Relaxed structures: CdZnSe2

In CdZnSe2, one Zn atom in 7 was replaced by Cu or In. All runs used one cell of 28 atoms, in which the atoms and the lattice relaxed.

Cu substituting for Zn in CdZnSe2 (R3m), 1 in 7, relaxed in PBE (Quantum ESPRESSO):
{"group": "R3", "cell": {"a": 11.072, "c": 20.754}, "sites": [["Cd", "3a", 0, 0, 0.5693], ["Cd", "9b", 0.0476, 0.809, 0.2348], ["Cd", "9b", 0.145, 0.4324, 0.5695], ["Cu", "3a", 0, 0, 0.0734], ["Se", "3a", 0, 0, 0.4412], ["Se", "3a", 0, 0, 0.9567], ["Se", "9b", 0.0466, 0.8126, 0.1071], ["Se", "9b", 0.0485, 0.8097, 0.6197], ["Se", "9b", 0.1422, 0.4285, 0.4411], ["Se", "9b", 0.1431, 0.4288, 0.9529], ["Zn", "9b", 0.0472, 0.8069, 0.739], ["Zn", "9b", 0.1439, 0.4263, 0.0723]]}

In substituting for Zn in CdZnSe2 (R3m), 1 in 7, relaxed in PBE (Quantum ESPRESSO):
{"group": "R3", "cell": {"a": 11.263, "c": 20.845}, "sites": [["Cd", "3a", 0, 0, 0.7157], ["Cd", "9b", 0.0485, 0.2427, 0.3837], ["Cd", "9b", 0.1408, 0.7153, 0.7137], ["In", "3a", 0, 0, 0.2108], ["Se", "3a", 0, 0, 0.3403], ["Se", "3a", 0, 0, 0.8444], ["Se", "9b", 0.0438, 0.2375, 0.512], ["Se", "9b", 0.0478, 0.2374, 0.0005], ["Se", "9b", 0.1277, 0.7192, 0.8425], ["Se", "9b", 0.1452, 0.7159, 0.3324], ["Zn", "9b", 0.0417, 0.2317, 0.8814], ["Zn", "9b", 0.1443, 0.7088, 0.2134]]}
